Relaxed structures: MgBi2O6

In MgBi2O6, one Mg atom in 4 was replaced by Cr or W. All runs used one cell of 36 atoms, in which the atoms and the lattice relaxed.

MgBi2O6 (P42/mnm), relaxed in vdW-DF3-opt2 (Quantum ESPRESSO):
{"group": "P4_2/mnm", "cell": {"a": 4.874, "c": 9.882}, "sites": [["Bi", "4e", 0, 0, 0.3333], ["Mg", "2a", 0, 0, 0], ["O", "4g", 0.1981, 0.1981, 0.5], ["O", "8j", 0.1913, 0.1913, 0.1643]]}

Cr substituting for Mg in MgBi2O6 (P42/mnm), 1 in 4, spin-polarized, relaxed in r2SCAN (VASP):
{"group": "Immm", "cell": {"a": 6.844, "b": 6.859, "c": 19.651}, "sites": [["Bi", "4i", 0, 0, 0.1671], ["Bi", "4i", 0, 0, 0.3337], ["Bi", "4j", 0, 0.5, 0.0822], ["Bi", "4j", 0, 0.5, 0.4158], ["Cr", "2a", 0, 0, 0], ["Mg", "2c", 0, 0, 0.5], ["Mg", "4j", 0, 0.5, 0.2494], ["O", "4e", 0.2038, 0.5, 0.5], ["O", "4f", 0.1987, 0.5, 0], ["O", "8l", 0, 0.1861, 0.0782], ["O", "8l", 0, 0.1929, 0.4179], ["O", "8l", 0, 0.1979, 0.25], ["O", "8m", 0.1902, 0.5, 0.166], ["O", "8m", 0.1928, 0.5, 0.3321]]}

Cr substituting for Mg in MgBi2O6 (P42/mnm), 1 in 4, spin-polarized, relaxed in PBEsol (VASP):
{"group": "Immm", "cell": {"a": 6.845, "b": 6.861, "c": 19.729}, "sites": [["Bi", "4i", 0, 0, 0.167], ["Bi", "4i", 0, 0, 0.3336], ["Bi", "4j", 0, 0.5, 0.0816], ["Bi", "4j", 0, 0.5, 0.4157], ["Cr", "2a", 0, 0, 0], ["Mg", "2c", 0, 0, 0.5], ["Mg", "4j", 0, 0.5, 0.2492], ["O", "4e", 0.2108, 0.5, 0.5], ["O", "4f", 0.1998, 0.5, 0], ["O", "8l", 0, 0.183, 0.075], ["O", "8l", 0, 0.1922, 0.4184], ["O", "8l", 0, 0.1982, 0.2501], ["O", "8m", 0.1889, 0.5, 0.1656], ["O", "8m", 0.1915, 0.5, 0.332]]}

W substituting for Mg in MgBi2O6 (P42/mnm), 1 in 4, relaxed in r2SCAN (VASP):
{"group": "Immm", "cell": {"a": 6.923, "b": 6.935, "c": 20.042}, "sites": [["Bi", "4i", 0, 0, 0.1747], ["Bi", "4i", 0, 0, 0.3373], ["Bi", "4j", 0, 0.5, 0.0874], ["Bi", "4j", 0, 0.5, 0.4186], ["Mg", "2c", 0, 0, 0.5], ["Mg", "4j", 0, 0.5, 0.2499], ["O", "4g", 0, 0.2845, 0], ["O", "4h", 0, 0.3029, 0.5], ["O", "8l", 0, 0.3093, 0.1681], ["O", "8l", 0, 0.3116, 0.3361], ["O", "8m", 0.1848, 0, 0.0716], ["O", "8m", 0.1916, 0, 0.42], ["O", "8m", 0.1986, 0, 0.2566], ["W", "2a", 0, 0, 0]]}

W substituting for Mg in MgBi2O6 (P42/mnm), 1 in 4, relaxed in PBEsol (VASP):
{"group": "Immm", "cell": {"a": 6.929, "b": 6.933, "c": 20.058}, "sites": [["Bi", "4i", 0, 0, 0.1743], ["Bi", "4i", 0, 0, 0.3369], ["Bi", "4j", 0, 0.5, 0.0815], ["Bi", "4j", 0, 0.5, 0.4128], ["Mg", "2c", 0, 0, 0.5], ["Mg", "4j", 0, 0.5, 0.2498], ["O", "4e", 0.215, 0.5, 0.5], ["O", "4f", 0.1976, 0.5, 0], ["O", "8l", 0, 0.1835, 0.0717], ["O", "8l", 0, 0.1914, 0.4199], ["O", "8l", 0, 0.1988, 0.2559], ["O", "8m", 0.1884, 0.5, 0.1644], ["O", "8m", 0.1906, 0.5, 0.3318], ["W", "2a", 0, 0, 0]]}

W substituting for Mg in MgBi2O6 (P42/mnm), 1 in 4, relaxed in vdW-DF3-opt2 (Quantum ESPRESSO):
{"group": "Immm", "cell": {"a": 6.959, "b": 6.962, "c": 20.205}, "sites": [["Bi", "4i", 0, 0, 0.1743], ["Bi", "4i", 0, 0, 0.3367], ["Bi", "4j", 0, 0.5, 0.0814], ["Bi", "4j", 0, 0.5, 0.4128], ["Mg", "2c", 0, 0, 0.5], ["Mg", "4j", 0, 0.5, 0.2498], ["O", "4e", 0.2151, 0.5, 0.5], ["O", "4f", 0.1983, 0.5, 0], ["O", "8l", 0, 0.1833, 0.0714], ["O", "8l", 0, 0.1911, 0.4202], ["O", "8l", 0, 0.1993, 0.2557], ["O", "8m", 0.1883, 0.5, 0.1648], ["O", "8m", 0.1901, 0.5, 0.3316], ["W", "2a", 0, 0, 0]]}
